Relaxed structures: La4Ga3Al

In La4Ga3Al, a fraction x of the Al atoms was replaced by Tl. Every composition used one cell of 16 atoms with 2 of these sites, and the atoms and the lattice relaxed.

La4Ga3Al (Pmm2), relaxed in r2SCAN (VASP):
{"group": "Pmm2", "cell": {"a": 4.265, "b": 4.63, "c": 11.507}, "sites": [["Al", "1d", 0.5, 0.5, 0.9188], ["Ga", "1a", 0, 0, 0.2902], ["Ga", "1b", 0, 0.5, 0.7865], ["Ga", "1c", 0.5, 0, 0.4237], ["La", "1a", 0, 0, 0.9965], ["La", "1b", 0, 0.5, 0.4941], ["La", "1c", 0.5, 0, 0.7142], ["La", "1d", 0.5, 0.5, 0.2205]]}

La4Ga3Al (Pmm2), relaxed in PBEsol (VASP):
{"group": "Pmm2", "cell": {"a": 4.191, "b": 4.477, "c": 11.438}, "sites": [["Al", "1d", 0.5, 0.5, 0.9181], ["Ga", "1a", 0, 0, 0.2909], ["Ga", "1b", 0, 0.5, 0.7871], ["Ga", "1c", 0.5, 0, 0.4226], ["La", "1a", 0, 0, 0.004], ["La", "1b", 0, 0.5, 0.4996], ["La", "1c", 0.5, 0, 0.7079], ["La", "1d", 0.5, 0.5, 0.2143]]}

La4Ga3Tl (Pmm2), relaxed in r2SCAN (VASP):
{"group": "Pmm2", "cell": {"a": 4.354, "b": 4.682, "c": 11.555}, "sites": [["Ga", "1a", 0, 0, 0.4236], ["Ga", "1c", 0.5, 0, 0.2888], ["Ga", "1d", 0.5, 0.5, 0.7748], ["La", "1a", 0, 0, 0.7108], ["La", "1b", 0, 0.5, 0.2278], ["La", "1c", 0.5, 0, 0.9958], ["La", "1d", 0.5, 0.5, 0.492], ["Tl", "1b", 0, 0.5, 0.9309]]}

La4Ga3Tl (Pmm2), relaxed in PBEsol (VASP):
{"group": "Pmm2", "cell": {"a": 4.269, "b": 4.553, "c": 11.497}, "sites": [["Ga", "1a", 0, 0, 0.2902], ["Ga", "1b", 0, 0.5, 0.775], ["Ga", "1c", 0.5, 0, 0.4224], ["La", "1a", 0, 0, 0.0044], ["La", "1b", 0, 0.5, 0.4957], ["La", "1c", 0.5, 0, 0.7049], ["La", "1d", 0.5, 0.5, 0.2233], ["Tl", "1d", 0.5, 0.5, 0.9285]]}
